Relaxed structures: YCuO2

A uniaxial stress strained YCuO2 along [0001]. Positive strain is tensile. The atoms and the rest of the lattice relaxed, so that the only stress is the imposed one.

YCuO2 (P63/mmc), relaxed in PBEsol+U (VASP):
{"group": "P6_3/mmc", "cell": {"a": 3.502, "c": 11.263}, "sites": [["Cu", "2c", "1/3", "2/3", 0.25], ["O", "4f", "1/3", "2/3", 0.0911], ["Y", "2a", 0, 0, 0]]}

YCuO2 (P63/mmc), relaxed in MS-B86bl (VASP):
{"group": "P6_3/mmc", "cell": {"a": 3.56, "c": 11.424}, "sites": [["Cu", "2c", "1/3", "2/3", 0.25], ["O", "4f", "1/3", "2/3", 0.0897], ["Y", "2a", 0, 0, 0]]}

YCuO2 (P63/mmc), -1.6% uniaxial strain along [0001], relaxed in r2SCAN (our DFT code):
{"group": "P6_3/mmc", "cell": {"a": 3.554, "c": 11.149}, "sites": [["Cu", "2c", "1/3", "2/3", 0.25], ["O", "4f", "1/3", "2/3", 0.0891], ["Y", "2a", 0, 0, 0]]}

YCuO2 (P63/mmc), -1.6% uniaxial strain along [0001], relaxed in PBEsol (our DFT code):
{"group": "P6_3/mmc", "cell": {"a": 3.536, "c": 11.073}, "sites": [["Cu", "2c", "1/3", "2/3", 0.25], ["O", "4f", "1/3", "2/3", 0.0887], ["Y", "2a", 0, 0, 0]]}

YCuO2 (P63/mmc), -1.6% uniaxial strain along [0001], relaxed in PBEsol+U (VASP):
{"group": "P6_3/mmc", "cell": {"a": 3.522, "c": 11.082}, "sites": [["Cu", "2c", "1/3", "2/3", 0.25], ["O", "4f", "1/3", "2/3", 0.0899], ["Y", "2a", 0, 0, 0]]}

YCuO2 (P63/mmc), -1.6% uniaxial strain along [0001], relaxed in MS-B86bl (VASP):
{"group": "P6_3/mmc", "cell": {"a": 3.579, "c": 11.242}, "sites": [["Cu", "2c", "1/3", "2/3", 0.25], ["O", "4f", "1/3", "2/3", 0.0883], ["Y", "2a", 0, 0, 0]]}

YCuO2 (P63/mmc), -1.6% uniaxial strain along [0001], relaxed in r2SCAN+D3(BJ)-ATM (our DFT code):
{"group": "P6_3/mmc", "cell": {"a": 3.543, "c": 11.135}, "sites": [["Cu", "2c", "1/3", "2/3", 0.25], ["O", "4f", "1/3", "2/3", 0.0892], ["Y", "2a", 0, 0, 0]]}

YCuO2 (P63/mmc), -1.6% uniaxial strain along [0001], relaxed in HSE06 (our DFT code):
{"group": "P6_3/mmc", "cell": {"a": 3.546, "c": 11.201}, "sites": [["Cu", "2c", "1/3", "2/3", 0.25], ["O", "4f", "1/3", "2/3", 0.089], ["Y", "2a", 0, 0, 0]]}

YCuO2 (P63/mmc), -0.8% uniaxial strain along [0001], relaxed in r2SCAN (our DFT code):
{"group": "P6_3/mmc", "cell": {"a": 3.543, "c": 11.239}, "sites": [["Cu", "2c", "1/3", "2/3", 0.25], ["O", "4f", "1/3", "2/3", 0.0898], ["Y", "2a", 0, 0, 0]]}

YCuO2 (P63/mmc), -0.8% uniaxial strain along [0001], relaxed in PBEsol (our DFT code):
{"group": "P6_3/mmc", "cell": {"a": 3.525, "c": 11.163}, "sites": [["Cu", "2c", "1/3", "2/3", 0.25], ["O", "4f", "1/3", "2/3", 0.0894], ["Y", "2a", 0, 0, 0]]}

YCuO2 (P63/mmc), -0.8% uniaxial strain along [0001], relaxed in PBEsol+U (VASP):
{"group": "P6_3/mmc", "cell": {"a": 3.512, "c": 11.173}, "sites": [["Cu", "2c", "1/3", "2/3", 0.25], ["O", "4f", "1/3", "2/3", 0.0905], ["Y", "2a", 0, 0, 0]]}

YCuO2 (P63/mmc), -0.8% uniaxial strain along [0001], relaxed in MS-B86bl (VASP):
{"group": "P6_3/mmc", "cell": {"a": 3.569, "c": 11.333}, "sites": [["Cu", "2c", "1/3", "2/3", 0.25], ["O", "4f", "1/3", "2/3", 0.089], ["Y", "2a", 0, 0, 0]]}

YCuO2 (P63/mmc), -0.8% uniaxial strain along [0001], relaxed in r2SCAN+D3(BJ)-ATM (our DFT code):
{"group": "P6_3/mmc", "cell": {"a": 3.533, "c": 11.226}, "sites": [["Cu", "2c", "1/3", "2/3", 0.25], ["O", "4f", "1/3", "2/3", 0.0899], ["Y", "2a", 0, 0, 0]]}

YCuO2 (P63/mmc), -0.8% uniaxial strain along [0001], relaxed in HSE06 (our DFT code):
{"group": "P6_3/mmc", "cell": {"a": 3.536, "c": 11.292}, "sites": [["Cu", "2c", "1/3", "2/3", 0.25], ["O", "4f", "1/3", "2/3", 0.0896], ["Y", "2a", 0, 0, 0]]}

YCuO2 (P63/mmc), +0.8% uniaxial strain along [0001], relaxed in r2SCAN (our DFT code):
{"group": "P6_3/mmc", "cell": {"a": 3.523, "c": 11.421}, "sites": [["Cu", "2c", "1/3", "2/3", 0.25], ["O", "4f", "1/3", "2/3", 0.091], ["Y", "2a", 0, 0, 0]]}

YCuO2 (P63/mmc), +0.8% uniaxial strain along [0001], relaxed in PBEsol (our DFT code):
{"group": "P6_3/mmc", "cell": {"a": 3.505, "c": 11.343}, "sites": [["Cu", "2c", "1/3", "2/3", 0.25], ["O", "4f", "1/3", "2/3", 0.0907], ["Y", "2a", 0, 0, 0]]}

YCuO2 (P63/mmc), +0.8% uniaxial strain along [0001], relaxed in PBEsol+U (VASP):
{"group": "P6_3/mmc", "cell": {"a": 3.493, "c": 11.353}, "sites": [["Cu", "2c", "1/3", "2/3", 0.25], ["O", "4f", "1/3", "2/3", 0.0917], ["Y", "2a", 0, 0, 0]]}

YCuO2 (P63/mmc), +0.8% uniaxial strain along [0001], relaxed in MS-B86bl (VASP):
{"group": "P6_3/mmc", "cell": {"a": 3.55, "c": 11.516}, "sites": [["Cu", "2c", "1/3", "2/3", 0.25], ["O", "4f", "1/3", "2/3", 0.0903], ["Y", "2a", 0, 0, 0]]}

YCuO2 (P63/mmc), +0.8% uniaxial strain along [0001], relaxed in r2SCAN+D3(BJ)-ATM (our DFT code):
{"group": "P6_3/mmc", "cell": {"a": 3.512, "c": 11.407}, "sites": [["Cu", "2c", "1/3", "2/3", 0.25], ["O", "4f", "1/3", "2/3", 0.0911], ["Y", "2a", 0, 0, 0]]}

YCuO2 (P63/mmc), +0.8% uniaxial strain along [0001], relaxed in HSE06 (our DFT code):
{"group": "P6_3/mmc", "cell": {"a": 3.517, "c": 11.475}, "sites": [["Cu", "2c", "1/3", "2/3", 0.25], ["O", "4f", "1/3", "2/3", 0.0908], ["Y", "2a", 0, 0, 0]]}

YCuO2 (P63/mmc), +1.6% uniaxial strain along [0001], relaxed in r2SCAN (our DFT code):
{"group": "P6_3/mmc", "cell": {"a": 3.513, "c": 11.511}, "sites": [["Cu", "2c", "1/3", "2/3", 0.25], ["O", "4f", "1/3", "2/3", 0.0916], ["Y", "2a", 0, 0, 0]]}

YCuO2 (P63/mmc), +1.6% uniaxial strain along [0001], relaxed in PBEsol (our DFT code):
{"group": "P6_3/mmc", "cell": {"a": 3.495, "c": 11.433}, "sites": [["Cu", "2c", "1/3", "2/3", 0.25], ["O", "4f", "1/3", "2/3", 0.0913], ["Y", "2a", 0, 0, 0]]}

YCuO2 (P63/mmc), +1.6% uniaxial strain along [0001], relaxed in PBEsol+U (VASP):
{"group": "P6_3/mmc", "cell": {"a": 3.484, "c": 11.443}, "sites": [["Cu", "2c", "1/3", "2/3", 0.25], ["O", "4f", "1/3", "2/3", 0.0923], ["Y", "2a", 0, 0, 0]]}

YCuO2 (P63/mmc), +1.6% uniaxial strain along [0001], relaxed in MS-B86bl (VASP):
{"group": "P6_3/mmc", "cell": {"a": 3.541, "c": 11.607}, "sites": [["Cu", "2c", "1/3", "2/3", 0.25], ["O", "4f", "1/3", "2/3", 0.0908], ["Y", "2a", 0, 0, 0]]}

YCuO2 (P63/mmc), +1.6% uniaxial strain along [0001], relaxed in r2SCAN+D3(BJ)-ATM (our DFT code):
{"group": "P6_3/mmc", "cell": {"a": 3.503, "c": 11.498}, "sites": [["Cu", "2c", "1/3", "2/3", 0.25], ["O", "4f", "1/3", "2/3", 0.0917], ["Y", "2a", 0, 0, 0]]}

YCuO2 (P63/mmc), +1.6% uniaxial strain along [0001], relaxed in HSE06 (our DFT code):
{"group": "P6_3/mmc", "cell": {"a": 3.509, "c": 11.566}, "sites": [["Cu", "2c", "1/3", "2/3", 0.25], ["O", "4f", "1/3", "2/3", 0.0913], ["Y", "2a", 0, 0, 0]]}

YCuO2 (P63/mmc), +1.6% uniaxial strain along [0001], other dimensions held, relaxed in r2SCAN (our DFT code):
{"group": "P6_3/mmc", "cell": {"a": 3.533, "c": 11.511}, "sites": [["Cu", "2c", "1/3", "2/3", 0.25], ["O", "4f", "1/3", "2/3", 0.0913], ["Y", "2a", 0, 0, 0]]}

YCuO2 (P63/mmc), +1.6% uniaxial strain along [0001], other dimensions held, relaxed in PBEsol (our DFT code):
{"group": "P6_3/mmc", "cell": {"a": 3.515, "c": 11.433}, "sites": [["Cu", "2c", "1/3", "2/3", 0.25], ["O", "4f", "1/3", "2/3", 0.091], ["Y", "2a", 0, 0, 0]]}

YCuO2 (P63/mmc), +1.6% uniaxial strain along [0001], other dimensions held, relaxed in PBEsol+U (VASP):
{"group": "P6_3/mmc", "cell": {"a": 3.502, "c": 11.443}, "sites": [["Cu", "2c", "1/3", "2/3", 0.25], ["O", "4f", "1/3", "2/3", 0.092], ["Y", "2a", 0, 0, 0]]}

YCuO2 (P63/mmc), +1.6% uniaxial strain along [0001], other dimensions held, relaxed in MS-B86bl (VASP):
{"group": "P6_3/mmc", "cell": {"a": 3.56, "c": 11.607}, "sites": [["Cu", "2c", "1/3", "2/3", 0.25], ["O", "4f", "1/3", "2/3", 0.0906], ["Y", "2a", 0, 0, 0]]}

YCuO2 (P63/mmc), +1.6% uniaxial strain along [0001], other dimensions held, relaxed in r2SCAN+D3(BJ)-ATM (our DFT code):
{"group": "P6_3/mmc", "cell": {"a": 3.522, "c": 11.498}, "sites": [["Cu", "2c", "1/3", "2/3", 0.25], ["O", "4f", "1/3", "2/3", 0.0914], ["Y", "2a", 0, 0, 0]]}

YCuO2 (P63/mmc), +1.6% uniaxial strain along [0001], other dimensions held, relaxed in HSE06 (our DFT code):
{"group": "P6_3/mmc", "cell": {"a": 3.527, "c": 11.566}, "sites": [["Cu", "2c", "1/3", "2/3", 0.25], ["O", "4f", "1/3", "2/3", 0.091], ["Y", "2a", 0, 0, 0]]}
